Cubic Fe3AlGe from first principles

This crystal was derived from Fe3AlC (Pm-3m) by replacing C by Ge.

Method
VASP relaxed the cell in PBEsol, with PBE PAW potentials (Al, Fe, Ge_d), a 520 eV cutoff, Gaussian smearing of 0.1 eV. That geometry also served for LAK (VASP). A copy was also relaxed with the machine-learned potential PET-OMat-S.

Computing times, on virtual CPUs of a shared server
Method | k-points | One run
PBEsol (VASP) | 10×10×10 | 2.3 min on 1 CPU
LAK (VASP) | 10×10×10 | 6.3 min on 1 CPU
PET-OMat-S | n/a | under 1 s on 1 CPU
One run is the wall time to compute the 5-atom cell from scratch, at fixed geometry with those k-points, plus any analysis of its bands, orbitals and charges, which differs between methods.

A machine-learned potential finds that this structure, once disturbed, distorts and gains at least 846 meV per atom. The density of states is a broadened average over interpolated bands, and can be 20% or more from the value at the Fermi level itself. Bulk Fe3AlGe was computed with parallel spins. At its relaxed geometry under PBEsol, one antiparallel start ends about 75 meV per magnetic atom higher, and no other order was tried.

Structure
The crystal is cubic, Pm-3m (No. 221), with a = 4.271 Å. Its sites are Ge 1b (1/2, 1/2, 1/2); Al 1a (0, 0, 0); Fe 3c (0, 1/2, 1/2).

Properties
Method | Formation energy (eV/atom) | Spin moment per atom (μB) | Volume per atom (Å³) | Density of states at E_F (states/eV per atom)
PBEsol | 0.796 | 1.13 | 15.58 | 1.08
PET-OMat-S | 0.778 | n/a | 16.38 | n/a
LAK | n/a | 1.32 | n/a | 0.78

It has no band gap in PBEsol, and the states at the Fermi level are mainly Fe d.

Stability
At 0 K, PET-OMat-S finds it unstable against strain. In PBEsol it is unstable against its elements.